Relaxed structures: MoSSe

A uniaxial stress strained a sheet of MoSSe in its plane, at right angles to a shortest lattice vector. Positive strain is tensile. The atoms and the rest of the lattice relaxed, so that the only stress is the imposed one.

A sheet of MoSSe, +0.5% uniaxial strain in its plane, at right angles to a shortest lattice vector, relaxed in PBEsol (GPAW):
3
Lattice="0 3.1988 0 -2.7872 -1.5994 0 0 0 16.2505" pbc="T T F"
Se -0.93 1.599 6.516
Mo -2.786 1.599 8.213
S -0.93 1.599 9.736

A sheet of MoSSe, +1% uniaxial strain in its plane, at right angles to a shortest lattice vector, relaxed in PBEsol (GPAW):
3
Lattice="0 3.1955 0 -2.801 -1.5977 0 0 0 16.2505" pbc="T T F"
Se -0.935 1.598 6.518
Mo -2.798 1.598 8.212
S -0.935 1.598 9.734

A sheet of MoSSe, +2% uniaxial strain in its plane, at right angles to a shortest lattice vector, relaxed in PBEsol (GPAW):
3
Lattice="0 3.189 0 -2.8288 -1.5945 0 0 0 16.2505" pbc="T T F"
Se -0.945 1.595 6.523
Mo -2.823 1.595 8.212
S -0.946 1.595 9.729

A sheet of MoSSe, +2% uniaxial strain in its plane, at right angles to a shortest lattice vector, other dimensions held, relaxed in PBEsol (GPAW):
3
Lattice="0 3.2023 0 -2.8288 -1.6012 0 0 0 16.2505" pbc="T T F"
Se -0.945 1.601 6.525
Mo -2.824 1.601 8.212
S -0.945 1.601 9.727
